Relaxed structures: Al2SiO5

In Al2SiO5, one Si atom in 4 was replaced by Ga, Ge or Sb. All runs used one cell of 32 atoms, in which the atoms and the lattice relaxed.

Al2SiO5 (Pnnm), relaxed in vdW-DF3-opt2 (Quantum ESPRESSO):
{"group": "Pnnm", "cell": {"a": 7.824, "b": 7.949, "c": 5.606}, "sites": [["Al", "4e", 0, 0, 0.2419], ["Al", "4g", 0.1301, 0.3611, 0], ["O", "4g", 0.0741, 0.1386, 0.5], ["O", "4g", 0.0779, 0.1371, 0], ["O", "4g", 0.103, 0.5999, 0], ["O", "8h", 0.2293, 0.8678, 0.2396], ["Si", "4g", 0.2463, 0.7493, 0]]}

Ga substituting for Si in Al2SiO5 (Pnnm), 1 in 4, spin-polarized, relaxed in HSE06 (our DFT code):
32
Lattice="0 0 5.6123 7.7777 0.0921 0 0.0926 8.0471 0" pbc="T T T"
O 0.642 1.158 0
Si 5.855 1.956 0
O 4.558 2.924 0
Al 1.116 3.027 0
O 7.116 2.956 0
O 0.686 4.766 0
O 3.428 5.02 0
Al 6.799 5.425 0
Ga 1.95 6.076 0
O 7.292 7.13 0
O 5.973 1.054 1.349
O 1.799 7.17 1.437
Al 0.121 8.026 1.418
O 2.139 2.966 1.476
Al 3.935 4.045 1.454
O 5.808 5.185 1.464
O 3.114 0.89 2.806
O 0.558 1.177 2.806
Al 4.899 1.16 2.806
Si 1.972 2.028 2.806
O 4.562 2.977 2.806
O 3.361 5.176 2.806
Si 5.874 6.121 2.806
Al 2.931 6.999 2.806
O 7.238 7.047 2.806
O 4.74 7.277 2.806
O 2.139 2.966 4.136
O 5.808 5.185 4.148
Al 3.935 4.045 4.159
O 1.799 7.17 4.175
Al 0.121 8.026 4.194
O 5.973 1.054 4.263

Ga substituting for Si in Al2SiO5 (Pnnm), 1 in 4, spin-polarized, relaxed in PBEsol (our DFT code):
32
Lattice="0 0 5.6316 7.8365 0.0281 0 0.0284 7.9453 0" pbc="T T T"
O 0.603 1.101 0
Si 5.901 1.953 0
O 4.505 2.805 0
Al 1.037 2.907 0
O 7.016 3.128 0
O 0.747 4.698 0
O 3.473 4.992 0
Al 6.828 5.073 0
Ga 1.969 6.007 0
O 7.279 6.882 0
O 6.051 1.023 1.349
Al 3.936 3.969 1.439
Al 0.048 7.935 1.395
O 2.137 2.916 1.466
O 5.761 5.038 1.477
O 1.757 7.077 1.456
O 3.144 0.851 2.816
Al 4.964 1.108 2.816
O 0.556 1.163 2.816
Si 1.98 1.996 2.816
O 4.562 2.903 2.816
O 3.323 5.086 2.816
Si 5.869 5.98 2.816
Al 2.911 6.892 2.816
O 7.245 6.89 2.816
O 4.734 7.159 2.816
O 2.137 2.916 4.165
Al 3.936 3.969 4.192
O 5.761 5.038 4.155
O 1.757 7.077 4.176
Al 0.048 7.935 4.237
O 6.051 1.023 4.283

Ga substituting for Si in Al2SiO5 (Pnnm), 1 in 4, spin-polarized, relaxed in r2SCAN (our DFT code):
32
Lattice="0 0 5.6127 7.7847 0.0859 0 0.0865 8.02 0" pbc="T T T"
O 0.64 1.143 0
Si 5.857 1.959 0
O 4.539 2.899 0
Al 1.103 3 0
O 7.089 2.998 0
O 0.707 4.75 0
O 3.444 5.021 0
Al 6.809 5.359 0
Ga 1.959 6.062 0
O 7.285 7.08 0
O 5.988 1.051 1.348
O 1.796 7.155 1.437
Al 0.107 7.997 1.412
O 2.139 2.955 1.473
Al 3.933 4.032 1.452
O 5.803 5.147 1.466
O 3.119 0.885 2.806
O 0.554 1.176 2.806
Al 4.908 1.155 2.806
Si 1.97 2.021 2.806
O 4.567 2.967 2.806
O 3.346 5.159 2.806
Si 5.882 6.086 2.806
Al 2.936 6.981 2.806
O 7.247 7.006 2.806
O 4.749 7.248 2.806
O 2.139 2.955 4.14
O 5.803 5.147 4.147
Al 3.933 4.032 4.16
O 1.796 7.155 4.176
Al 0.107 7.997 4.2
O 5.988 1.051 4.264

Ge substituting for Si in Al2SiO5 (Pnnm), 1 in 4, relaxed in HSE06 (our DFT code):
32
Lattice="0 0 5.5814 7.8275 0.016 0 0.0162 7.9368 0" pbc="T T T"
O 0.582 1.085 0
Si 5.903 1.993 0
Al 1.011 2.84 0
O 4.513 2.867 0
O 7.008 3.167 0
O 0.765 4.689 0
O 3.396 5.022 0
Al 6.807 5.069 0
Ge 1.914 5.965 0
O 7.298 6.841 0
O 6.023 1.058 1.334
Al 0 0.008 1.359
Al 3.928 3.961 1.446
O 1.79 6.966 1.41
O 2.117 2.898 1.453
O 5.738 5.052 1.46
O 3.13 0.82 2.791
O 0.588 1.111 2.791
Al 4.937 1.116 2.791
Si 1.989 1.971 2.791
O 4.536 2.894 2.791
O 3.325 5.069 2.791
Si 5.857 5.986 2.791
Al 2.937 6.863 2.791
O 7.232 6.885 2.791
O 4.734 7.156 2.791
O 2.117 2.898 4.128
Al 3.928 3.961 4.136
O 5.738 5.052 4.121
Al 0 0.008 4.223
O 6.023 1.058 4.248
O 1.79 6.966 4.171

Ge substituting for Si in Al2SiO5 (Pnnm), 1 in 4, relaxed in PBEsol (our DFT code):
32
Lattice="0 0 5.6059 7.8358 0.0142 0 0.0144 7.9571 0" pbc="T T T"
O 0.583 1.089 0
Si 5.912 1.991 0
Al 1.017 2.847 0
O 4.51 2.865 0
O 7.017 3.178 0
O 0.765 4.698 0
O 3.408 5.043 0
Al 6.81 5.08 0
Ge 1.914 5.989 0
O 7.299 6.855 0
O 6.036 1.049 1.341
Al 7.832 0.023 1.366
O 1.783 6.996 1.42
O 2.128 2.915 1.457
Al 3.931 3.97 1.451
O 5.735 5.051 1.465
O 3.134 0.818 2.803
O 0.581 1.122 2.803
Al 4.945 1.116 2.803
Si 1.994 1.982 2.803
O 4.544 2.898 2.803
O 3.325 5.083 2.803
Si 5.858 5.991 2.803
Al 2.937 6.878 2.803
O 7.244 6.892 2.803
O 4.739 7.176 2.803
O 2.128 2.915 4.148
O 5.735 5.051 4.141
Al 7.832 0.023 4.24
Al 3.931 3.97 4.155
O 1.783 6.996 4.186
O 6.036 1.049 4.264

Ge substituting for Si in Al2SiO5 (Pnnm), 1 in 4, relaxed in r2SCAN (our DFT code):
32
Lattice="0 0 5.5842 7.8259 0.0148 0 0.015 7.9385 0" pbc="T T T"
O 0.589 1.084 0
Si 5.897 1.99 0
Al 1.012 2.841 0
O 4.506 2.862 0
O 7.005 3.165 0
O 0.766 4.691 0
O 3.402 5.028 0
Al 6.804 5.069 0
Ge 1.918 5.97 0
O 7.286 6.843 0
O 6.024 1.053 1.334
Al 7.824 0.024 1.359
Al 3.926 3.961 1.447
O 1.786 6.972 1.412
O 2.12 2.902 1.454
O 5.733 5.047 1.461
O 3.128 0.822 2.792
O 0.583 1.116 2.792
Al 4.936 1.114 2.792
Si 1.986 1.974 2.792
O 4.542 2.895 2.792
O 3.316 5.068 2.792
Si 5.859 5.983 2.792
Al 2.936 6.863 2.792
O 7.235 6.88 2.792
O 4.734 7.154 2.792
O 2.12 2.902 4.13
Al 3.926 3.961 4.138
O 5.733 5.047 4.123
Al 7.824 0.024 4.225
O 6.024 1.053 4.25
O 1.786 6.972 4.172

Ge substituting for Si in Al2SiO5 (Pnnm), 1 in 4, relaxed in vdW-DF3-opt2 (Quantum ESPRESSO):
32
Lattice="0 0 5.6327 7.8609 0.0122 0 0.0124 7.9898 0" pbc="T T T"
O 0.593 1.091 0
Si 5.923 1.996 0
Al 1.02 2.859 0
O 4.516 2.87 0
O 7.035 3.185 0
O 0.769 4.723 0
O 3.429 5.066 0
Al 6.829 5.102 0
Ge 1.93 6.015 0
O 7.307 6.887 0
O 6.054 1.05 1.346
Al 7.855 0.022 1.371
O 1.788 7.027 1.425
O 2.133 2.929 1.466
Al 3.942 3.984 1.459
O 5.753 5.067 1.474
O 3.141 0.825 2.816
O 0.575 1.131 2.816
Al 4.961 1.12 2.816
Si 1.993 1.992 2.816
O 4.567 2.912 2.816
O 3.326 5.098 2.816
Si 5.883 6.011 2.816
Al 2.945 6.903 2.816
O 7.273 6.914 2.816
O 4.755 7.199 2.816
O 2.133 2.929 4.167
Al 3.942 3.984 4.173
O 5.753 5.067 4.159
O 1.788 7.027 4.208
Al 7.855 0.022 4.262
O 6.054 1.05 4.286

Sb substituting for Si in Al2SiO5 (Pnnm), 1 in 4, spin-polarized, relaxed in HSE06 (our DFT code):
32
Lattice="0 0 5.6703 7.8334 -0.0971 0 -0.0985 7.9643 0" pbc="T T T"
O 0.546 1.104 0
Si 5.921 1.898 0
O 4.512 2.704 0
Al 1.016 2.875 0
O 7.01 3.103 0
O 3.42 4.748 0
O 0.777 4.763 0
Al 6.774 5.007 0
Sb 2.088 6.155 0
O 7.154 6.785 0
Al 7.75 -0.055 1.389
O 6.023 0.974 1.354
O 2.113 2.856 1.485
Al 3.926 3.836 1.479
O 5.675 4.974 1.488
O 1.499 7 1.597
O 3.116 0.786 2.835
Al 4.94 1.037 2.835
O 0.527 1.156 2.835
Si 1.958 1.939 2.835
O 4.548 2.816 2.835
O 3.285 5.023 2.835
Si 5.709 5.908 2.835
Al 2.794 6.861 2.835
O 7.033 6.865 2.835
O 4.589 7.109 2.835
O 1.499 7 4.073
O 2.113 2.856 4.185
Al 3.926 3.836 4.192
O 5.675 4.974 4.182
Al 7.75 -0.055 4.282
O 6.023 0.974 4.316

Sb substituting for Si in Al2SiO5 (Pnnm), 1 in 4, spin-polarized, relaxed in PBEsol (our DFT code):
32
Lattice="0 0 5.6961 7.8481 -0.1015 0 -0.1029 7.9866 0" pbc="T T T"
O 0.545 1.11 0
Si 5.932 1.894 0
O 4.51 2.701 0
Al 1.021 2.884 0
O 7.02 3.111 0
O 0.773 4.77 0
O 3.444 4.769 0
Al 6.781 5.016 0
Sb 2.086 6.179 0
O 7.16 6.8 0
Al 7.76 -0.057 1.396
O 6.035 0.965 1.362
O 2.124 2.871 1.49
Al 3.936 3.845 1.485
O 5.681 4.973 1.493
O 1.487 7.028 1.614
O 3.122 0.785 2.848
Al 4.95 1.037 2.848
O 0.519 1.168 2.848
Si 1.963 1.949 2.848
O 4.563 2.821 2.848
O 3.296 5.037 2.848
Si 5.711 5.912 2.848
Al 2.796 6.875 2.848
O 7.044 6.875 2.848
O 4.595 7.131 2.848
O 1.487 7.028 4.082
O 2.124 2.871 4.206
Al 3.936 3.845 4.211
O 5.681 4.973 4.204
Al 7.76 -0.057 4.3
O 6.035 0.965 4.334

Sb substituting for Si in Al2SiO5 (Pnnm), 1 in 4, spin-polarized, relaxed in r2SCAN (our DFT code):
32
Lattice="0 0 5.6747 7.8332 -0.0998 0 -0.1012 7.9648 0" pbc="T T T"
O 0.556 1.102 0
Si 5.914 1.894 0
O 4.502 2.697 0
Al 1.017 2.878 0
O 7.006 3.098 0
O 0.78 4.767 0
O 3.426 4.75 0
Al 6.774 5.005 0
Sb 2.098 6.166 0
O 7.142 6.785 0
Al 7.749 -0.056 1.389
O 6.023 0.97 1.355
O 2.116 2.858 1.486
Al 3.923 3.835 1.481
O 5.672 4.968 1.489
O 1.491 7.001 1.602
O 3.113 0.786 2.837
Al 4.939 1.034 2.837
O 0.522 1.161 2.837
Si 1.955 1.941 2.837
O 4.554 2.815 2.837
O 3.272 5.019 2.837
Si 5.713 5.904 2.837
Al 2.791 6.858 2.837
O 7.036 6.861 2.837
O 4.588 7.104 2.837
O 1.491 7.001 4.073
O 2.116 2.858 4.188
Al 3.923 3.835 4.194
O 5.672 4.968 4.185
Al 7.749 -0.056 4.286
O 6.023 0.97 4.32
